Relaxed structures from a DFT study of Pd on C's site in C (Fd-3m)

They can include metastable forms and reference structures, such as a clean host or a free molecule. Learned potentials proposed many of the starting structures, and made any amorphous part.

A periodic cell (C279Pd, charge +2), relaxed in r2SCAN:
280
Lattice="0 -7.1195 10.6792 -7.1195 -10.6792 0 10.6792 0 -7.1195" pbc="T T T"
Pd 4.007 -10.236 -6.674
C 9.307 -1.372 -6.684
C 4.892 -7.547 -5.787
C 6.676 -5.78 -5.785
C 8.453 -4.008 -5.785
C 8.438 -0.443 -5.788
C 2.937 -9.167 -5.608
C 2.188 -10.225 -4.858
C 3.995 -8.416 -4.858
C 5.786 -6.669 -4.893
C 7.565 -4.894 -4.893
C 5.783 -3.115 -4.893
C 9.344 -3.12 -4.893
C 7.56 -1.337 -4.893
C 3.118 -11.121 -3.988
C 1.3 -9.331 -3.968
C 4.891 -9.347 -3.989
C 6.673 -7.564 -4.006
C 3.102 -7.528 -3.969
C 4.894 -5.777 -4.002
C 6.675 -4.003 -4.005
C 4.894 -2.224 -4.004
C 8.456 -2.224 -4.006
C 6.672 -0.444 -4.002
C 2.224 -12.015 -3.11
C 0.431 -10.235 -3.099
C 4.004 -10.233 -3.105
C 5.784 -8.452 -3.112
C 2.216 -8.445 -3.097
C 0.444 -6.671 -3.111
C 4.005 -6.658 -3.1
C 7.563 -6.674 -3.116
C 2.226 -4.89 -3.111
C 5.786 -4.891 -3.115
C 4.006 -3.113 -3.113
C 7.565 -3.114 -3.115
C 5.786 -1.337 -3.114
C 3.115 -12.907 -2.221
C -2.219 -11.124 -2.226
C 1.333 -11.123 -2.219
C 4.897 -11.125 -2.219
C -0.451 -9.341 -2.216
C 3.111 -9.341 -2.217
C 1.33 -7.558 -2.213
C 4.891 -7.561 -2.222
C -0.444 -5.783 -2.224
C 3.114 -5.775 -2.215
C 6.673 -5.784 -2.227
C 1.335 -4.006 -2.224
C 4.896 -4.002 -2.223
C 8.455 -4.005 -2.227
C 3.115 -2.223 -2.223
C 6.677 -2.224 -2.225
C 2.223 -13.795 -1.335
C 0.446 -12.016 -1.332
C 4.004 -12.012 -1.336
C -1.334 -10.235 -1.331
C 2.223 -10.233 -1.331
C 5.784 -10.233 -1.334
C 0.443 -8.452 -1.328
C 4.003 -8.452 -1.332
C 7.561 -8.454 -1.34
C -3.097 -8.446 -1.342
C -1.329 -6.671 -1.334
C 2.225 -6.67 -1.328
C 5.781 -6.673 -1.338
C 0.447 -4.896 -1.334
C 4.007 -4.891 -1.331
C 7.565 -4.894 -1.338
C 2.228 -3.117 -1.334
C 5.789 -3.115 -1.336
C 4.011 -1.336 -1.335
C 4.897 -12.897 -0.453
C 6.665 -7.566 -0.454
C -3.969 -7.528 -0.457
C 8.452 -5.786 -0.452
C 3.116 -14.682 -0.45
C 1.336 -12.905 -0.444
C -3.986 -11.121 -0.441
C -0.442 -11.124 -0.443
C 3.114 -11.123 -0.444
C -2.217 -9.341 -0.444
C 1.334 -9.343 -0.441
C 4.891 -9.344 -0.445
C -0.443 -7.562 -0.442
C 3.114 -7.563 -0.442
C -2.217 -5.777 -0.447
C 1.336 -5.784 -0.441
C 4.895 -5.785 -0.444
C -0.445 -4.01 -0.447
C 3.119 -4.007 -0.441
C 6.677 -4.006 -0.445
C 1.333 -2.24 -0.441
C 4.902 -2.228 -0.444
C 0.447 -13.796 0.445
C 4.004 -13.779 0.429
C -1.329 -12.016 0.446
C 2.224 -12.012 0.444
C 5.784 -12.01 0.441
C -3.103 -10.234 0.447
C 0.446 -10.234 0.447
C 4.002 -10.234 0.445
C -1.331 -8.452 0.448
C 2.225 -8.454 0.447
C 5.779 -8.455 0.441
C -4.858 -8.417 0.436
C -3.099 -6.659 0.446
C 0.446 -6.674 0.448
C 4.005 -6.675 0.446
C 7.55 -6.676 0.428
C -1.332 -4.894 0.446
C 2.228 -4.898 0.448
C 5.789 -4.899 0.444
C 9.343 -4.895 0.439
C 0.447 -3.125 0.446
C 4.023 -3.129 0.447
C 2.263 -1.371 0.457
C 1.337 -14.686 1.335
C -3.966 -12.941 1.349
C -0.44 -12.906 1.336
C 3.115 -12.899 1.332
C -2.214 -11.127 1.338
C 1.336 -11.123 1.335
C 4.892 -11.123 1.332
C 6.664 -9.35 1.328
C -3.987 -9.347 1.332
C -0.442 -9.343 1.336
C 3.114 -9.344 1.335
C -2.219 -7.561 1.335
C 1.336 -7.564 1.336
C 4.892 -7.566 1.334
C 8.419 -7.578 1.298
C -0.443 -5.785 1.336
C 3.117 -5.787 1.337
C 6.673 -5.788 1.332
C 10.238 -5.788 1.317
C 1.339 -4.013 1.339
C 4.905 -4.015 1.337
C -0.441 -2.242 1.333
C -5.604 -11.305 1.515
C 4.015 -15.537 2.187
C -1.329 -13.798 2.225
C 2.224 -13.789 2.223
C -3.096 -12.023 2.233
C 0.447 -12.013 2.224
C 4.003 -12.011 2.222
C -1.329 -10.234 2.226
C 2.225 -10.233 2.225
C 5.779 -10.237 2.223
C -3.11 -8.452 2.227
C 0.447 -8.454 2.226
C 4.003 -8.455 2.224
C 7.547 -8.464 2.215
C -1.332 -6.674 2.226
C 2.226 -6.677 2.226
C 5.783 -6.677 2.223
C 9.307 -6.685 2.187
C 0.447 -4.899 2.228
C 4.01 -4.902 2.226
C 7.562 -4.895 2.222
C 2.235 -3.133 2.234
C -6.664 -12.052 2.263
C -4.857 -10.244 2.262
C 1.32 -16.468 3.116
C -0.445 -14.684 3.115
C 3.118 -14.667 3.117
C -2.213 -12.91 3.12
C 1.334 -12.899 3.115
C 4.895 -12.897 3.111
C -0.442 -11.124 3.115
C 3.114 -11.122 3.114
C 6.666 -11.13 3.112
C 8.419 -9.38 3.102
C -2.219 -9.344 3.117
C 1.336 -9.344 3.114
C 4.892 -9.346 3.114
C -0.443 -7.564 3.115
C 3.116 -7.566 3.115
C 6.667 -7.569 3.111
C -2.225 -5.786 3.115
C 1.337 -5.788 3.116
C 4.896 -5.789 3.115
C -0.444 -4.011 3.118
C 3.123 -4.016 3.121
C -5.771 -12.941 3.151
C -3.968 -11.137 3.15
C -1.335 -15.575 4.003
C 2.189 -15.537 4.013
C -3.11 -13.798 4.006
C 0.432 -13.78 4.003
C 4.004 -13.783 4.005
C -4.885 -12.022 4.021
C -1.332 -12.012 4.007
C 2.224 -12.01 4.004
C 5.781 -12.014 4.005
C -3.1 -10.233 4.018
C 0.447 -10.233 4.004
C 4.004 -10.234 4.004
C 7.549 -10.249 4.005
C -1.332 -8.453 4.004
C 2.226 -8.455 4.004
C 5.782 -8.457 4.004
C 0.447 -6.676 4.004
C 4.006 -6.677 4.004
C 7.555 -6.676 4.003
C -1.335 -4.897 4.005
C 2.228 -4.901 4.007
C 0.445 -3.131 4.02
C -0.449 -16.462 4.895
C -2.222 -14.685 4.894
C 1.302 -14.649 4.908
C -3.997 -12.909 4.902
C -0.45 -12.899 4.895
C 3.112 -12.894 4.898
C -2.217 -11.126 4.901
C 1.335 -11.122 4.894
C 4.893 -11.122 4.895
C -4.004 -9.345 4.896
C -0.444 -9.345 4.892
C 3.115 -9.344 4.893
C 6.669 -9.347 4.894
C -2.226 -7.565 4.891
C 1.336 -7.566 4.893
C 4.895 -7.566 4.893
C -0.444 -5.787 4.893
C 3.118 -5.788 4.894
C 1.339 -4.014 4.901
C -3.11 -15.575 5.78
C 0.43 -15.566 5.793
C -4.891 -13.795 5.784
C -1.337 -13.792 5.785
C 2.218 -13.776 5.793
C -3.111 -12.015 5.788
C 0.444 -12.012 5.782
C 4.004 -12.009 5.787
C -1.332 -10.237 5.783
C 2.227 -10.233 5.783
C 0.446 -8.456 5.78
C 4.006 -8.456 5.783
C -1.336 -6.676 5.779
C 2.228 -6.677 5.781
C 5.786 -6.676 5.782
C 0.446 -4.899 5.785
C -2.216 -16.462 6.667
C -3.997 -14.681 6.666
C -0.451 -14.677 6.679
C -2.224 -12.904 6.674
C 1.331 -12.894 6.681
C -4.005 -11.124 6.672
C -0.445 -11.131 6.668
C 3.114 -11.12 6.676
C -2.23 -9.349 6.664
C 1.336 -9.346 6.669
C -0.447 -7.568 6.665
C 3.119 -7.565 6.67
C 1.339 -5.785 6.668
C -3.098 -17.355 7.55
C -4.885 -15.567 7.548
C -1.343 -8.463 7.546
C -1.333 -15.572 7.565
C -3.112 -13.793 7.563
C -1.334 -12.018 7.561
C -3.117 -10.236 7.56
C 0.447 -10.247 7.55
C 2.228 -8.456 7.56
C 0.446 -6.676 7.553
C -3.968 -16.452 8.419
C -5.772 -14.649 8.418
C -4.001 -12.896 8.448
C -2.229 -11.131 8.448
C -0.457 -9.38 8.418
C 1.333 -7.562 8.438
C -2.216 -14.678 8.451
C -4.857 -17.344 9.308
C -4.887 -13.778 9.336
C -3.115 -12.014 9.342
C -1.342 -10.25 9.336
C 0.436 -8.491 9.308
C -5.606 -16.284 10.056
C -0.623 -7.743 10.056

A periodic cell (C279Pd, charge -1, atomic moments summing to 2.3 μB), relaxed in r2SCAN:
280
Lattice="0 -7.1195 10.6792 -7.1195 -10.6792 0 10.6792 0 -7.1195" pbc="T T T"
Pd 4.004 -10.235 -6.674
C 9.303 -1.377 -6.699
C 4.891 -7.556 -5.787
C 6.676 -5.781 -5.784
C 8.452 -4.007 -5.784
C 8.447 -0.444 -5.787
C 2.922 -9.152 -5.593
C 2.183 -10.21 -4.854
C 3.979 -8.412 -4.854
C 5.781 -6.672 -4.896
C 7.564 -4.894 -4.894
C 5.782 -3.115 -4.894
C 9.347 -3.116 -4.895
C 7.563 -1.334 -4.897
C 3.116 -11.122 -3.998
C 1.296 -9.344 -3.966
C 4.891 -9.344 -3.999
C 6.671 -7.565 -4.007
C 3.113 -7.524 -3.966
C 4.893 -5.778 -4.001
C 6.675 -4.002 -4.005
C 4.893 -2.225 -4.003
C 8.456 -2.223 -4.006
C 6.672 -0.445 -4.002
C 2.226 -12.012 -3.113
C 0.424 -10.231 -3.093
C 4.003 -10.232 -3.113
C 5.78 -8.454 -3.115
C 2.215 -8.445 -3.098
C 0.444 -6.671 -3.113
C 3.999 -6.652 -3.095
C 7.562 -6.675 -3.117
C 2.225 -4.89 -3.11
C 5.784 -4.891 -3.115
C 4.004 -3.113 -3.112
C 7.566 -3.113 -3.116
C 5.785 -1.336 -3.114
C 3.114 -12.907 -2.222
C -2.221 -11.124 -2.227
C 1.33 -11.124 -2.22
C 4.895 -11.121 -2.225
C -0.456 -9.344 -2.212
C 3.11 -9.341 -2.221
C 1.331 -7.559 -2.215
C 4.889 -7.559 -2.224
C -0.443 -5.783 -2.224
C 3.115 -5.772 -2.212
C 6.672 -5.783 -2.228
C 1.336 -4.005 -2.225
C 4.895 -4.002 -2.222
C 8.454 -4.004 -2.227
C 3.114 -2.223 -2.222
C 6.677 -2.224 -2.225
C 2.224 -13.795 -1.335
C 0.445 -12.015 -1.332
C 4.005 -12.008 -1.34
C -1.339 -10.233 -1.328
C 2.222 -10.232 -1.333
C 5.784 -10.232 -1.335
C 0.441 -8.451 -1.328
C 4.001 -8.452 -1.334
C 7.559 -8.455 -1.34
C -3.1 -8.446 -1.34
C -1.33 -6.67 -1.334
C 2.223 -6.669 -1.328
C 5.778 -6.675 -1.341
C 0.447 -4.894 -1.334
C 4.004 -4.888 -1.327
C 7.565 -4.895 -1.339
C 2.225 -3.114 -1.331
C 5.788 -3.114 -1.335
C 4.008 -1.333 -1.332
C 4.893 -12.893 -0.457
C 6.661 -7.564 -0.458
C 8.451 -5.786 -0.452
C 3.115 -14.682 -0.449
C 1.334 -12.905 -0.444
C -3.997 -11.122 -0.442
C -0.445 -11.124 -0.442
C 3.112 -11.122 -0.446
C -2.223 -9.342 -0.441
C 1.333 -9.342 -0.442
C 4.89 -9.344 -0.447
C -0.445 -7.561 -0.441
C 3.113 -7.563 -0.443
C -3.967 -7.525 -0.444
C -2.214 -5.773 -0.444
C 1.335 -5.782 -0.44
C 4.894 -5.785 -0.445
C -0.443 -4.005 -0.445
C 3.12 -4.005 -0.439
C 6.677 -4.007 -0.446
C 1.335 -2.23 -0.441
C 4.901 -2.228 -0.444
C 0.447 -13.797 0.446
C 4.007 -13.774 0.423
C -1.331 -12.016 0.447
C 2.223 -12.012 0.444
C 5.784 -12.009 0.44
C -3.112 -10.234 0.448
C 0.445 -10.233 0.446
C 4.001 -10.234 0.443
C -1.333 -8.451 0.448
C 2.224 -8.454 0.447
C 5.778 -8.457 0.44
C -4.854 -8.413 0.421
C -3.094 -6.653 0.443
C 0.446 -6.673 0.449
C 4.004 -6.675 0.446
C 7.545 -6.681 0.422
C -1.329 -4.889 0.445
C 2.227 -4.896 0.449
C 5.791 -4.902 0.446
C 9.346 -4.898 0.442
C 0.448 -3.117 0.447
C 4.028 -3.134 0.451
C 2.267 -1.374 0.471
C 1.337 -14.687 1.335
C -3.965 -12.942 1.337
C -0.442 -12.906 1.336
C 3.113 -12.9 1.33
C -2.219 -11.125 1.338
C 1.334 -11.122 1.334
C 4.89 -11.124 1.332
C -3.998 -9.345 1.334
C -0.444 -9.342 1.336
C 3.113 -9.344 1.335
C 6.665 -9.348 1.33
C -2.221 -7.559 1.337
C 1.335 -7.564 1.337
C 4.892 -7.566 1.333
C 8.416 -7.566 1.295
C -0.443 -5.783 1.338
C 3.116 -5.787 1.337
C 6.674 -5.79 1.33
C 10.236 -5.788 1.327
C 1.338 -4.009 1.339
C 4.907 -4.017 1.335
C -0.443 -2.232 1.334
C -5.592 -11.316 1.528
C 4.029 -15.534 2.183
C -1.33 -13.799 2.225
C 2.226 -13.793 2.225
C -3.098 -12.021 2.233
C 0.446 -12.012 2.224
C 4.002 -12.013 2.222
C -1.332 -10.233 2.227
C 2.224 -10.234 2.224
C 5.778 -10.238 2.222
C -3.114 -8.454 2.224
C 0.446 -8.454 2.226
C 4.003 -8.456 2.224
C 7.548 -8.464 2.215
C -1.333 -6.674 2.227
C 2.226 -6.676 2.226
C 5.784 -6.679 2.223
C 9.304 -6.7 2.182
C 0.447 -4.897 2.228
C 4.01 -4.902 2.227
C 7.565 -4.899 2.225
C 2.234 -3.131 2.235
C -6.65 -12.055 2.267
C -4.854 -10.257 2.266
C 1.329 -16.468 3.114
C -0.446 -14.683 3.114
C 3.115 -14.677 3.115
C -2.217 -12.907 3.117
C 1.331 -12.9 3.113
C 4.891 -12.903 3.112
C -0.444 -11.122 3.115
C 3.113 -11.123 3.113
C 6.661 -11.135 3.114
C 8.415 -9.383 3.114
C -2.221 -9.343 3.119
C 1.335 -9.344 3.114
C 4.892 -9.346 3.113
C -0.443 -7.563 3.116
C 3.115 -7.566 3.115
C 6.67 -7.569 3.111
C -2.226 -5.786 3.115
C 1.337 -5.787 3.117
C 4.897 -5.789 3.114
C -0.445 -4.01 3.119
C 3.12 -4.014 3.119
C -5.784 -12.943 3.154
C -3.967 -11.123 3.153
C -1.334 -15.575 4.003
C 2.184 -15.534 4.027
C -3.111 -13.796 4.005
C 0.426 -13.776 4.006
C 4.002 -13.791 4.004
C -4.886 -12.021 4.02
C -1.336 -12.01 4.008
C 2.223 -12.012 4.003
C 5.778 -12.018 4.003
C 7.543 -10.256 4.001
C -3.096 -10.236 4.024
C 0.446 -10.234 4.004
C 4.003 -10.235 4.003
C -1.333 -8.454 4.004
C 2.226 -8.455 4.004
C 5.783 -8.458 4.003
C 0.446 -6.676 4.006
C 4.007 -6.678 4.004
C 7.563 -6.676 4.002
C -1.335 -4.898 4.005
C 2.228 -4.902 4.009
C 0.449 -3.137 4.026
C -0.445 -16.464 4.892
C -2.223 -14.685 4.893
C 1.297 -14.647 4.893
C -4 -12.907 4.9
C -0.454 -12.896 4.891
C 3.112 -12.898 4.896
C -2.217 -11.121 4.904
C 1.335 -11.123 4.893
C 4.892 -11.124 4.895
C -4.005 -9.343 4.895
C -0.443 -9.344 4.894
C 3.115 -9.345 4.893
C 6.669 -9.349 4.894
C -2.227 -7.565 4.892
C 1.337 -7.566 4.894
C 4.896 -7.567 4.893
C -0.445 -5.787 4.895
C 3.118 -5.788 4.894
C 1.336 -4.018 4.905
C -3.11 -15.575 5.78
C 0.431 -15.566 5.791
C -4.891 -13.795 5.784
C -1.338 -13.792 5.785
C 2.217 -13.778 5.792
C -3.112 -12.014 5.788
C 0.442 -12.015 5.78
C 4.003 -12.011 5.786
C -1.33 -10.238 5.786
C 2.226 -10.234 5.782
C 0.446 -8.456 5.782
C 4.006 -8.456 5.782
C -1.336 -6.677 5.781
C 2.228 -6.678 5.783
C 5.79 -6.675 5.779
C 0.447 -4.902 5.789
C -2.213 -16.465 6.664
C -4 -14.683 6.668
C -0.45 -14.68 6.677
C -2.226 -12.905 6.675
C 1.333 -12.896 6.677
C -4.006 -11.123 6.673
C -0.442 -11.134 6.666
C 3.114 -11.121 6.677
C -2.228 -9.347 6.666
C 1.336 -9.348 6.67
C -0.446 -7.567 6.669
C 3.12 -7.566 6.671
C 1.337 -5.788 6.673
C -3.093 -17.351 7.544
C -4.886 -15.568 7.55
C 0.444 -10.253 7.546
C -1.342 -8.463 7.548
C -1.334 -15.571 7.565
C -3.114 -13.794 7.564
C -1.335 -12.018 7.562
C -3.117 -10.235 7.561
C 2.225 -8.454 7.563
C 0.445 -6.678 7.561
C -3.965 -16.465 8.417
C -5.785 -14.646 8.415
C -4.004 -12.898 8.45
C -2.228 -11.13 8.45
C -0.444 -9.383 8.417
C 1.334 -7.564 8.448
C -2.219 -14.68 8.454
C -4.853 -17.33 9.305
C -4.889 -13.779 9.336
C -3.115 -12.014 9.341
C -1.342 -10.249 9.336
C 0.422 -8.495 9.304
C -5.593 -16.272 10.042
C -0.637 -7.757 10.042

A periodic cell (C279Pd, charge +1, atomic moments summing to 0.8 μB), relaxed in r2SCAN:
280
Lattice="0 -7.1195 10.6792 -7.1195 -10.6792 0 10.6792 0 -7.1195" pbc="T T T"
C 9.315 -1.366 -6.68
C 4.89 -7.547 -5.792
C 6.675 -5.78 -5.786
C 8.451 -4.009 -5.783
C 8.444 -0.444 -5.785
C 2.962 -9.204 -5.642
C 2.195 -10.228 -4.863
C 3.993 -8.424 -4.866
C 5.782 -6.669 -4.896
C 7.562 -4.895 -4.893
C 5.782 -3.114 -4.893
C 9.342 -3.123 -4.89
C 7.561 -1.337 -4.893
C 3.115 -11.13 -3.986
C 1.307 -9.339 -3.975
C 4.89 -9.349 -3.99
C 6.67 -7.565 -4.008
C 3.107 -7.536 -3.977
C 4.892 -5.779 -4.004
C 6.673 -4.003 -4.004
C 4.892 -2.224 -4.003
C 8.453 -2.226 -4.004
C 6.671 -0.445 -4.002
C 2.221 -12.017 -3.107
C 0.431 -10.235 -3.1
C 4.002 -10.236 -3.106
C 5.782 -8.454 -3.112
C 2.218 -8.448 -3.102
C 0.446 -6.672 -3.113
C 4.003 -6.661 -3.103
C 7.561 -6.676 -3.117
C 2.225 -4.891 -3.111
C 5.783 -4.892 -3.115
C 4.003 -3.113 -3.113
C 7.563 -3.115 -3.115
C 5.783 -1.336 -3.113
C 3.113 -12.909 -2.219
C -2.224 -11.122 -2.226
C 1.33 -11.125 -2.218
C 4.896 -11.124 -2.221
C -0.452 -9.342 -2.217
C 3.11 -9.342 -2.218
C 1.331 -7.56 -2.217
C 4.891 -7.562 -2.223
C -0.442 -5.783 -2.224
C 3.114 -5.778 -2.217
C 6.671 -5.784 -2.228
C 1.336 -4.006 -2.223
C 4.893 -4.003 -2.223
C 8.452 -4.005 -2.227
C 3.112 -2.223 -2.222
C 6.674 -2.225 -2.224
C 2.22 -13.794 -1.336
C 0.442 -12.015 -1.332
C 4.003 -12.008 -1.339
C -1.338 -10.234 -1.331
C 2.221 -10.233 -1.332
C 5.785 -10.232 -1.334
C 0.442 -8.453 -1.33
C 4.002 -8.453 -1.333
C 7.561 -8.454 -1.338
C -3.099 -8.443 -1.344
C -1.33 -6.67 -1.335
C 2.224 -6.672 -1.33
C 5.78 -6.674 -1.338
C 0.447 -4.896 -1.333
C 4.005 -4.893 -1.331
C 7.562 -4.895 -1.339
C 2.226 -3.118 -1.332
C 5.785 -3.114 -1.335
C 4.003 -1.334 -1.332
C 3.113 -14.679 -0.452
C 4.895 -12.889 -0.459
C 6.666 -7.565 -0.453
C -3.97 -7.522 -0.457
C 8.45 -5.784 -0.453
C 1.332 -12.904 -0.444
C -4.002 -11.117 -0.437
C -0.447 -11.124 -0.443
C 3.112 -11.121 -0.445
C -2.223 -9.34 -0.445
C 1.332 -9.343 -0.442
C 4.892 -9.343 -0.446
C -0.445 -7.562 -0.443
C 3.113 -7.564 -0.443
C -2.216 -5.774 -0.446
C 1.335 -5.785 -0.441
C 4.894 -5.786 -0.444
C -0.444 -4.008 -0.444
C 3.118 -4.009 -0.44
C 6.674 -4.006 -0.446
C 1.333 -2.24 -0.436
C 4.897 -2.227 -0.442
C 0.444 -13.795 0.444
C 4.004 -13.766 0.417
C -1.334 -12.015 0.446
C 2.221 -12.009 0.444
C 5.785 -12.006 0.439
Pd -6.564 -10.233 0.443
C -3.113 -10.234 0.446
C 0.443 -10.233 0.446
C 4.002 -10.232 0.444
C -1.335 -8.452 0.447
C 2.223 -8.454 0.447
C 5.78 -8.455 0.442
C -4.863 -8.404 0.42
C -3.099 -6.656 0.442
C 0.445 -6.675 0.448
C 4.004 -6.676 0.446
C 7.552 -6.676 0.43
C -1.331 -4.893 0.446
C 2.227 -4.899 0.449
C 5.789 -4.9 0.445
C 9.341 -4.892 0.437
C 0.446 -3.125 0.451
C 4.022 -3.133 0.45
C 2.257 -1.384 0.472
C 1.335 -14.683 1.333
C -3.968 -12.945 1.348
C -0.444 -12.905 1.335
C 3.113 -12.894 1.327
C -2.221 -11.127 1.338
C 1.332 -11.121 1.334
C 4.892 -11.12 1.331
C -4.003 -9.35 1.328
C -0.446 -9.343 1.336
C 3.113 -9.343 1.335
C 6.667 -9.347 1.33
C -2.224 -7.562 1.334
C 1.334 -7.565 1.336
C 4.893 -7.566 1.334
C 8.427 -7.57 1.305
C -0.445 -5.787 1.337
C 3.116 -5.789 1.337
C 6.674 -5.789 1.332
C 10.236 -5.778 1.315
C 1.338 -4.015 1.342
C 4.905 -4.017 1.337
C -0.443 -2.244 1.343
C -5.619 -11.355 1.567
C 4.016 -15.506 2.156
C -1.33 -13.799 2.225
C 2.222 -13.785 2.22
C -3.098 -12.025 2.235
C 0.444 -12.011 2.223
C 4.002 -12.008 2.221
C -1.334 -10.234 2.226
C 2.223 -10.232 2.224
C 5.78 -10.235 2.223
C -3.118 -8.455 2.223
C 0.444 -8.455 2.225
C 4.003 -8.455 2.224
C 7.553 -8.461 2.218
C -1.335 -6.676 2.226
C 2.225 -6.678 2.226
C 5.784 -6.678 2.223
C 9.316 -6.682 2.193
C 0.445 -4.902 2.229
C 4.01 -4.903 2.227
C 7.564 -4.896 2.222
C 2.233 -3.139 2.241
C -6.663 -12.082 2.293
C -4.863 -10.258 2.274
C 1.326 -16.466 3.115
C -0.445 -14.684 3.114
C 3.116 -14.664 3.107
C -2.215 -12.91 3.12
C 1.332 -12.897 3.113
C 4.894 -12.895 3.109
C -0.445 -11.123 3.115
C 3.113 -11.12 3.113
C 6.667 -11.128 3.112
C 8.426 -9.373 3.11
C -2.224 -9.345 3.116
C 1.334 -9.344 3.114
C 4.893 -9.345 3.113
C -0.445 -7.565 3.115
C 3.115 -7.566 3.114
C 6.671 -7.568 3.112
C -2.228 -5.787 3.114
C 1.336 -5.79 3.117
C 4.897 -5.79 3.115
C -0.446 -4.015 3.122
C 3.121 -4.019 3.122
C -5.782 -12.959 3.169
C -3.969 -11.136 3.155
C -1.333 -15.576 4.003
C 2.197 -15.544 4.01
C -3.11 -13.799 4.007
C 0.434 -13.781 4.003
C 4.001 -13.782 4
C -4.887 -12.028 4.026
C -1.333 -12.012 4.007
C 2.223 -12.009 4.003
C 5.781 -12.013 4.003
C -3.1 -10.236 4.021
C 0.445 -10.233 4.004
C 4.003 -10.233 4.003
C 7.551 -10.247 4.006
C -1.335 -8.454 4.003
C 2.225 -8.456 4.003
C 5.782 -8.456 4.004
C 0.445 -6.678 4.005
C 4.007 -6.679 4.004
C 7.56 -6.676 4.003
C -1.338 -4.9 4.005
C 2.227 -4.905 4.01
C 0.445 -3.144 4.032
C -0.446 -16.463 4.893
C -2.221 -14.686 4.894
C 1.309 -14.655 4.899
C -3.997 -12.909 4.903
C -0.449 -12.899 4.894
C 3.112 -12.895 4.895
C -2.216 -11.124 4.903
C 1.334 -11.122 4.893
C 4.893 -11.121 4.894
C -4.004 -9.345 4.897
C -0.445 -9.344 4.893
C 3.115 -9.344 4.893
C 6.67 -9.346 4.895
C -2.228 -7.566 4.891
C 1.336 -7.566 4.893
C 4.895 -7.566 4.894
C -0.447 -5.788 4.894
C 3.118 -5.789 4.894
C 1.336 -4.02 4.907
C -3.109 -15.575 5.779
C 0.435 -15.568 5.789
C -4.891 -13.794 5.784
C -1.335 -13.792 5.784
C 2.219 -13.78 5.789
C -3.11 -12.014 5.789
C 0.444 -12.013 5.782
C 4.003 -12.009 5.785
C -1.33 -10.236 5.785
C 2.225 -10.233 5.783
C 0.445 -8.456 5.781
C 4.005 -8.456 5.783
C -1.338 -6.676 5.78
C 2.227 -6.677 5.782
C 5.788 -6.675 5.78
C 0.445 -4.902 5.787
C -2.214 -16.463 6.665
C -3.997 -14.68 6.665
C -0.448 -14.679 6.677
C -2.222 -12.903 6.675
C 1.333 -12.896 6.678
C -4.003 -11.121 6.673
C -0.443 -11.129 6.67
C 3.113 -11.121 6.676
C -2.228 -9.346 6.667
C 1.335 -9.345 6.67
C -0.448 -7.566 6.667
C 3.118 -7.564 6.67
C 1.338 -5.785 6.669
C -3.097 -17.351 7.546
C -4.886 -15.561 7.542
C -1.333 -15.571 7.563
C -3.111 -13.79 7.562
C -1.333 -12.016 7.563
C -3.115 -10.233 7.562
C 0.446 -10.245 7.554
C -1.34 -8.46 7.551
C 2.225 -8.454 7.561
C 0.443 -6.673 7.554
C -3.968 -16.452 8.414
C -5.782 -14.629 8.399
C -4.001 -12.892 8.447
C -0.451 -9.371 8.427
C 1.333 -7.559 8.439
C -2.216 -14.677 8.451
C -2.226 -11.127 8.45
C -4.861 -17.329 9.294
C -4.889 -13.77 9.329
C -3.113 -12.01 9.341
C -1.339 -10.245 9.34
C 0.435 -8.484 9.316
C -5.615 -16.23 10
C -0.598 -7.707 10.093
